Relaxed structures: ScN

One point defect at a time was put into ScN: N vacancy; N interstitial. The perfect cell has 54 atoms. Its lattice was held, and the atoms relaxed.

A neutral N vacancy in ScN (Fm-3m), 54-atom cell, relaxed in PBEsol (VASP):
{"group": "Fm-3m", "cell": {"a": 13.418}, "sites": [["N", "24e", 0, 0, 0.1672], ["N", "32f", 0.1665, 0.1665, 0.1665], ["N", "48i", 0, 0.1659, 0.3341], ["Sc", "4a", 0, 0, 0], ["Sc", "24e", 0, 0, 0.3271], ["Sc", "32f", 0.1666, 0.1666, 0.3334], ["Sc", "48h", 0, 0.167, 0.167]]}

A neutral N interstitial in ScN (Fm-3m), 54-atom cell, relaxed in PBEsol (VASP):
{"group": "I4/mmm", "cell": {"a": 9.488, "c": 13.418}, "sites": [["N", "4e", 0, 0, 0.1582], ["N", "4e", 0, 0, 0.4537], ["N", "8h", 0.169, 0.169, 0], ["N", "8j", 0, 0.3299, 0.5], ["N", "16m", 0.1684, 0.1684, 0.3289], ["N", "16n", 0, 0.3345, 0.1656], ["Sc", "2a", 0, 0, 0], ["Sc", "4e", 0, 0, 0.3122], ["Sc", "8h", 0.1675, 0.1675, 0.5], ["Sc", "8i", 0, 0.3343, 0], ["Sc", "16m", 0.1691, 0.1691, 0.1648], ["Sc", "16n", 0, 0.3328, 0.3322]]}
